Computed properties of Hf4Zr4C4N (C2/m)

Hf4Zr4C4N was derived from Hf8C4N (R-3m) by replacing 50% of the Hf by Zr in an ordered pattern.

Structure relaxed by r2SCAN in our DFT code. Relaxed separately: the hybrid HSE06 (our DFT code), PBEsol (our DFT code) and the machine-learned potential PET-MAD-S 1.6.

Computing times, on virtual CPUs of a shared AMD EPYC server
Method | k-points | One run
r2SCAN (our DFT code) | 6×6×6 | 3 min on 1 CPU
r2SCAN (VASP) | 6×6×6 | not given
PBEsol (our DFT code) | 6×6×6 | 2 min on 1 CPU
r2SCAN+SOC (our DFT code) | 6×6×6 | 2.2 min on 4 CPUs
HSE06 (our DFT code) | 6×6×6 | 88 s on 8 CPUs
HISS (our DFT code) | 6×6×6 | 1.7 min on 8 CPUs
PET-MAD-S 1.6 | n/a | under 1 s on 1 CPU
One run is the wall time to compute the 13-atom cell from scratch, at fixed geometry with those k-points, plus any analysis of its bands, orbitals and charges, which differs between methods.

The formation energy's elemental references include diamond-cubic C. HSE06 tends to make a metal's bands too wide and its moments too large, so a GGA is often nearer to measurement. The density of states is a broadened average over interpolated bands, and can be 20% or more from the value at the Fermi level itself. A review of the runs doubts the density of states, as the average over energy may be far from the value at the Fermi level itself, and can even change the other way.

The crystal is monoclinic, C2/m (No. 12), with a = 11.256 Å, b = 6.606 Å, c = 6.602 Å, β = 125.3°. Its sites are C 2a (0, 0, 0), 2b (0, 1/2, 0), 4f (1/4, 1/4, 1/2); N 2d (0, 1/2, 1/2); Hf 4i (0.2562, 0, 0.742), 4i (0.2506, 0, 0.267); Zr 8j (0.0009, 0.256, 0.246).

Formation energy (eV/atom): r2SCAN gives −1.048, HSE06 gives −1.016, PBEsol gives −0.976, PET-MAD-S 1.6 gives −1.030
Volume per atom (Å³): r2SCAN gives 15.40, HSE06 gives 15.32, PBEsol gives 15.04, PET-MAD-S 1.6 gives 15.44
Bulk modulus (GPa): PET-MAD-S 1.6 gives 140
Density of states within 0.4 eV of E_F (states/eV per atom): r2SCAN gives 0.34, HSE06 gives 0.27, PBEsol gives 0.36

It has no band gap in r2SCAN, and the states at the Fermi level are mainly Hf d and Zr d. It has none in HSE06 or HISS either.

At 0 K, PET-MAD-S 1.6 finds no imaginary vibration at the zone centre.